Crystal record: BaAg4Sn (F-43m)

BaAg4Sn was modelled from CaAu4Sn (F-43m) by replacing Ca by Sr, then replacing Au by Ag, then replacing Sr by Ba.

Structure relaxed by PBEsol in the program VASP. Relaxed separately: the machine-learned potential PET-OMat-S and r2SCAN (VASP).

Computing times, on virtual CPUs of a shared AMD EPYC server
Method | k-points | One run
PBEsol (VASP) | 9×9×9 | 55 s on 2 CPUs
r2SCAN (VASP) | 9×9×9 | 3.2 min on 2 CPUs
HSE06 (VASP) | 5×5×5 | 16 min on 16 CPUs
PET-OMat-S | n/a | under 1 s on 1 CPU
One run is the wall time to compute the 6-atom cell from scratch, at fixed geometry with those k-points, plus any analysis of its bands, orbitals and charges, which differs between methods.

Cubic, F-43m (No. 216), with a = 8.039 Å
Ba 4a (0, 0, 0)
Sn 4c (1/4, 1/4, 1/4)
Ag 16e (0.124, 0.124, 0.624)

Formation energy (eV/atom): PBEsol gives −0.222, PET-OMat-S gives −0.213, r2SCAN gives −0.203
Volume per atom (Å³): PBEsol gives 21.65, PET-OMat-S gives 23.54, r2SCAN gives 22.65
Bulk modulus (GPa): PET-OMat-S gives 53
Shear modulus (GPa): PET-OMat-S gives 15
Debye temperature from elasticity (K): PET-OMat-S gives 160
Highest TO phonon at Γ (cm⁻¹): PET-OMat-S gives 163

It has no band gap in PBEsol.

At 0 K, PBEsol in the program GPAW finds no imaginary vibration at the zone centre.